Relaxed structures: CsK4CuO2Se

In CsK4CuO2Se, one O atom in 8 was replaced by N, F or As. All runs used one cell of 36 atoms, in which the atoms and the lattice relaxed.

CsK4CuO2Se (P4/mmm), relaxed in PBEsol:
{"group": "P4/mmm", "cell": {"a": 5.265, "c": 9.224}, "sites": [["Cs", "1a", 0, 0, 0], ["Cu", "1b", 0, 0, 0.5], ["K", "4i", 0, 0.5, 0.2607], ["O", "2g", 0, 0, 0.3071], ["Se", "1c", 0.5, 0.5, 0]]}

CsK4CuO2Se (P4/mmm), relaxed in r2SCAN+D3(BJ):
{"group": "P4/mmm", "cell": {"a": 5.26, "c": 9.268}, "sites": [["Cs", "1a", 0, 0, 0], ["Cu", "1b", 0, 0, 0.5], ["K", "4i", 0, 0.5, 0.2608], ["O", "2g", 0, 0, 0.3083], ["Se", "1c", 0.5, 0.5, 0]]}

CsK4CuO2Se (P4/mmm), relaxed in HSE06:
{"group": "P4/mmm", "cell": {"a": 5.314, "c": 9.374}, "sites": [["Cs", "1a", 0, 0, 0], ["Cu", "1b", 0, 0, 0.5], ["K", "4i", 0, 0.5, 0.2603], ["O", "2g", 0, 0, 0.3092], ["Se", "1c", 0.5, 0.5, 0]]}

N substituting for O in CsK4CuO2Se (P4/mmm), 1 in 8, spin-polarized, relaxed in r2SCAN:
{"group": "I4mm", "cell": {"a": 10.628, "c": 18.693}, "sites": [["Cs", "2a", 0, 0, 0.5016], ["Cs", "2a", 0, 0, 0.9985], ["Cs", "4b", 0, 0.5, 0.4992], ["Cu", "2a", 0, 0, 0.2539], ["Cu", "2a", 0, 0, 0.7501], ["Cu", "4b", 0, 0.5, 0.2498], ["K", "8d", 0, 0.2499, 0.6307], ["K", "8d", 0, 0.25, 0.8687], ["K", "8d", 0, 0.2505, 0.3694], ["K", "8d", 0, 0.2535, 0.1294], ["N", "2a", 0, 0, 0.1614], ["O", "2a", 0, 0, 0.349], ["O", "2a", 0, 0, 0.6549], ["O", "2a", 0, 0, 0.8453], ["O", "4b", 0, 0.5, 0.1545], ["O", "4b", 0, 0.5, 0.3451], ["Se", "8c", 0.2497, 0.2497, 0.4989]]}

N substituting for O in CsK4CuO2Se (P4/mmm), 1 in 8, spin-polarized, relaxed in PBEsol:
{"group": "I4mm", "cell": {"a": 10.544, "c": 18.518}, "sites": [["Cs", "2a", 0, 0, 0.5014], ["Cs", "2a", 0, 0, 0.999], ["Cs", "4b", 0, 0.5, 0.4993], ["Cu", "2a", 0, 0, 0.2534], ["Cu", "2a", 0, 0, 0.75], ["Cu", "4b", 0, 0.5, 0.2499], ["K", "8d", 0, 0.2499, 0.8692], ["K", "8d", 0, 0.2499, 0.6303], ["K", "8d", 0, 0.2502, 0.3694], ["K", "8d", 0, 0.2527, 0.1297], ["N", "2a", 0, 0, 0.16], ["O", "2a", 0, 0, 0.3496], ["O", "2a", 0, 0, 0.654], ["O", "2a", 0, 0, 0.846], ["O", "4b", 0, 0.5, 0.1538], ["O", "4b", 0, 0.5, 0.3459], ["Se", "8c", 0.2495, 0.2495, 0.4987]]}

N substituting for O in CsK4CuO2Se (P4/mmm), 1 in 8, spin-polarized, relaxed in r2SCAN+D3(BJ):
{"group": "I4mm", "cell": {"a": 10.54, "c": 18.603}, "sites": [["Cs", "2a", 0, 0, 0.5016], ["Cs", "2a", 0, 0, 0.9987], ["Cs", "4b", 0, 0.5, 0.4992], ["Cu", "2a", 0, 0, 0.2538], ["Cu", "2a", 0, 0, 0.7501], ["Cu", "4b", 0, 0.5, 0.2498], ["K", "8d", 0, 0.2499, 0.6305], ["K", "8d", 0, 0.25, 0.8689], ["K", "8d", 0, 0.2504, 0.3695], ["K", "8d", 0, 0.2534, 0.1292], ["N", "2a", 0, 0, 0.1611], ["O", "2a", 0, 0, 0.3493], ["O", "2a", 0, 0, 0.6547], ["O", "2a", 0, 0, 0.8456], ["O", "4b", 0, 0.5, 0.1542], ["O", "4b", 0, 0.5, 0.3453], ["Se", "8c", 0.2497, 0.2497, 0.499]]}

F substituting for O in CsK4CuO2Se (P4/mmm), 1 in 8, spin-polarized, relaxed in r2SCAN:
{"group": "I4mm", "cell": {"a": 10.649, "c": 18.657}, "sites": [["Cs", "2a", 0, 0, 0.5024], ["Cs", "2a", 0, 0, 0.9937], ["Cs", "4b", 0, 0.5, 0.499], ["Cu", "2a", 0, 0, 0.253], ["Cu", "2a", 0, 0, 0.75], ["Cu", "4b", 0, 0.5, 0.2497], ["F", "2a", 0, 0, 0.1522], ["K", "8d", 0, 0.2493, 0.6335], ["K", "8d", 0, 0.251, 0.8653], ["K", "8d", 0, 0.2527, 0.3702], ["K", "8d", 0, 0.2581, 0.1301], ["O", "2a", 0, 0, 0.3462], ["O", "2a", 0, 0, 0.6546], ["O", "2a", 0, 0, 0.8457], ["O", "4b", 0, 0.5, 0.1538], ["O", "4b", 0, 0.5, 0.3454], ["Se", "8c", 0.2482, 0.2482, 0.0025]]}

F substituting for O in CsK4CuO2Se (P4/mmm), 1 in 8, spin-polarized, relaxed in PBEsol:
{"group": "I4mm", "cell": {"a": 10.575, "c": 18.494}, "sites": [["Cs", "2a", 0, 0, 0.5026], ["Cs", "2a", 0, 0, 0.9932], ["Cs", "4b", 0, 0.5, 0.499], ["Cu", "2a", 0, 0, 0.2533], ["Cu", "2a", 0, 0, 0.75], ["Cu", "4b", 0, 0.5, 0.2497], ["F", "2a", 0, 0, 0.152], ["K", "8d", 0, 0.2494, 0.6334], ["K", "8d", 0, 0.251, 0.8653], ["K", "8d", 0, 0.2527, 0.3705], ["K", "8d", 0, 0.2584, 0.1297], ["O", "2a", 0, 0, 0.3472], ["O", "2a", 0, 0, 0.6537], ["O", "2a", 0, 0, 0.8464], ["O", "4b", 0, 0.5, 0.153], ["O", "4b", 0, 0.5, 0.3462], ["Se", "8c", 0.2481, 0.2481, 0.0025]]}

F substituting for O in CsK4CuO2Se (P4/mmm), 1 in 8, spin-polarized, relaxed in r2SCAN+D3(BJ):
{"group": "I4mm", "cell": {"a": 10.558, "c": 18.559}, "sites": [["Cs", "2a", 0, 0, 0.5022], ["Cs", "2a", 0, 0, 0.9938], ["Cs", "4b", 0, 0.5, 0.4991], ["Cu", "2a", 0, 0, 0.2527], ["Cu", "2a", 0, 0, 0.75], ["Cu", "4b", 0, 0.5, 0.2497], ["F", "2a", 0, 0, 0.1516], ["K", "8d", 0, 0.2494, 0.6333], ["K", "8d", 0, 0.251, 0.8656], ["K", "8d", 0, 0.2525, 0.3704], ["K", "8d", 0, 0.2574, 0.1301], ["O", "2a", 0, 0, 0.3462], ["O", "2a", 0, 0, 0.6542], ["O", "2a", 0, 0, 0.8459], ["O", "4b", 0, 0.5, 0.1535], ["O", "4b", 0, 0.5, 0.3457], ["Se", "8c", 0.2482, 0.2482, 0.0025]]}

F substituting for O in CsK4CuO2Se (P4/mmm), 1 in 8, spin-polarized, relaxed in HSE06:
{"group": "I4mm", "cell": {"a": 10.687, "c": 18.795}, "sites": [["Cs", "2a", 0, 0, 0.5026], ["Cs", "2a", 0, 0, 0.9932], ["Cs", "4b", 0, 0.5, 0.4986], ["Cu", "2a", 0, 0, 0.2542], ["Cu", "2a", 0, 0, 0.7503], ["Cu", "4b", 0, 0.5, 0.2497], ["F", "2a", 0, 0, 0.1534], ["K", "8d", 0, 0.2493, 0.6331], ["K", "8d", 0, 0.2513, 0.8657], ["K", "8d", 0, 0.2523, 0.3702], ["K", "8d", 0, 0.2596, 0.129], ["O", "2a", 0, 0, 0.3476], ["O", "2a", 0, 0, 0.6552], ["O", "2a", 0, 0, 0.8457], ["O", "4b", 0, 0.5, 0.1541], ["O", "4b", 0, 0.5, 0.3452], ["Se", "8c", 0.2479, 0.2479, 0.0026]]}

As substituting for O in CsK4CuO2Se (P4/mmm), 1 in 8, spin-polarized, relaxed in r2SCAN:
{"group": "I4mm", "cell": {"a": 10.753, "c": 19.246}, "sites": [["As", "2a", 0, 0, 0.17], ["Cs", "2a", 0, 0, 0.511], ["Cs", "2a", 0, 0, 0.9898], ["Cs", "4b", 0, 0.5, 0.4923], ["Cu", "2a", 0, 0, 0.281], ["Cu", "2a", 0, 0, 0.7515], ["Cu", "4b", 0, 0.5, 0.2497], ["K", "8d", 0, 0.2501, 0.6339], ["K", "8d", 0, 0.2502, 0.3727], ["K", "8d", 0, 0.2507, 0.8642], ["K", "8d", 0, 0.2724, 0.1174], ["O", "2a", 0, 0, 0.3721], ["O", "2a", 0, 0, 0.6593], ["O", "2a", 0, 0, 0.844], ["O", "4b", 0, 0.5, 0.1564], ["O", "4b", 0, 0.5, 0.3429], ["Se", "8c", 0.2498, 0.2498, 0.9964]]}

As substituting for O in CsK4CuO2Se (P4/mmm), 1 in 8, spin-polarized, relaxed in PBEsol:
{"group": "I4mm", "cell": {"a": 10.672, "c": 19.069}, "sites": [["As", "2a", 0, 0, 0.1681], ["Cs", "2a", 0, 0, 0.5106], ["Cs", "2a", 0, 0, 0.99], ["Cs", "4b", 0, 0.5, 0.4922], ["Cu", "2a", 0, 0, 0.2803], ["Cu", "2a", 0, 0, 0.7514], ["Cu", "4b", 0, 0.5, 0.25], ["K", "8d", 0, 0.2497, 0.3728], ["K", "8d", 0, 0.2499, 0.6334], ["K", "8d", 0, 0.2505, 0.8646], ["K", "8d", 0, 0.272, 0.1178], ["O", "2a", 0, 0, 0.3725], ["O", "2a", 0, 0, 0.6584], ["O", "2a", 0, 0, 0.8447], ["O", "4b", 0, 0.5, 0.1562], ["O", "4b", 0, 0.5, 0.3438], ["Se", "8c", 0.25, 0.25, 0.9963]]}

As substituting for O in CsK4CuO2Se (P4/mmm), 1 in 8, spin-polarized, relaxed in r2SCAN+D3(BJ):
{"group": "I4mm", "cell": {"a": 10.661, "c": 19.154}, "sites": [["As", "2a", 0, 0, 0.1701], ["Cs", "2a", 0, 0, 0.5112], ["Cs", "2a", 0, 0, 0.9902], ["Cs", "4b", 0, 0.5, 0.4925], ["Cu", "2a", 0, 0, 0.2812], ["Cu", "2a", 0, 0, 0.7518], ["Cu", "4b", 0, 0.5, 0.2495], ["K", "8d", 0, 0.2501, 0.6337], ["K", "8d", 0, 0.2505, 0.3727], ["K", "8d", 0, 0.2507, 0.8645], ["K", "8d", 0, 0.2721, 0.1169], ["O", "2a", 0, 0, 0.3726], ["O", "2a", 0, 0, 0.6593], ["O", "2a", 0, 0, 0.8445], ["O", "4b", 0, 0.5, 0.156], ["O", "4b", 0, 0.5, 0.343], ["Se", "8c", 0.2498, 0.2498, 0.9965]]}
